Orthorhombic Sn4Cd5PbSe2Te8 from first principles

This crystal was built from Sn2Ge3SeTe4 (I4/mmm; itself made from Ge5SeTe4 by substitution) by replacing Ge by Pb, then replacing 83.3% of the Pb by Cd in an ordered pattern.

r2SCAN: meta-GGA DFT (VASP), gave the structure
PBEsol: plane-wave DFT (VASP), relaxed for itself
PET-OMAD-S: machine-learned potential, relaxed for itself

Computing times, on virtual CPUs of a shared AMD EPYC server
Method | k-points | One run
r2SCAN (VASP) | 5×5×5 | 4.5 min on 16 CPUs
PBEsol (VASP) | 5×5×5 | 2.9 min on 16 CPUs
mBEEF (VASP) | 5×5×5 | 5.6 min on 16 CPUs
HSE06 (VASP) | 3×3×3 | 59 min on 16 CPUs
PET-OMAD-S | n/a | under 1 s on 1 CPU
One run is the wall time to compute the 20-atom cell from scratch, at fixed geometry with those k-points, plus any analysis of its bands, orbitals and charges, which differs between methods.

A machine-learned potential finds that this structure, once disturbed, distorts and gains at least 14 meV per atom. The density of states is a broadened average over interpolated bands, and can be 20% or more from the value at the Fermi level itself.

Formation energy (eV/atom): r2SCAN gives −0.372, PBEsol gives −0.297, PET-OMAD-S gives −0.303
Volume per atom (Å³): r2SCAN gives 29.57, PBEsol gives 28.41, PET-OMAD-S gives 28.29
Density of states within 0.4 eV of E_F (states/eV per atom): r2SCAN gives 0.16, PBEsol gives 0.21

It has no band gap in r2SCAN.

At 0 K, PET-OMAD-S finds it unstable, with imaginary vibration at the zone centre (down to 52i cm⁻¹).

data_Sn4Cd5PbSe2Te8
_symmetry_space_group_name_H-M 'Amm2'
_symmetry_Int_Tables_number 38
_cell_length_a 6.228
_cell_length_b 6.23
_cell_length_c 30.485
_cell_angle_alpha 90
_cell_angle_beta 90
_cell_angle_gamma 90
loop_
_atom_site_label
_atom_site_fract_x
_atom_site_fract_y
_atom_site_fract_z
Cd1 0.5 0 0.2989
Cd2 0 0 0.7993
Cd3 0 0 0.2013
Pb1 0.5 0 0.7019
Cd4 0 0 0.0003
Cd5 0.5 0 0.498
Se1 0 0 0.4996
Se2 0.5 0 0.0009
Sn1 0.5 0 0.0927
Sn2 0 0 0.5923
Sn3 0 0 0.4051
Sn4 0.5 0 0.9064
Te1 0.5 0 0.403
Te2 0 0 0.9042
Te3 0 0 0.3006
Te4 0.5 0 0.8047
Te5 0.5 0 0.2008
Te6 0 0 0.7004
Te7 0 0 0.0969
Te8 0.5 0 0.5929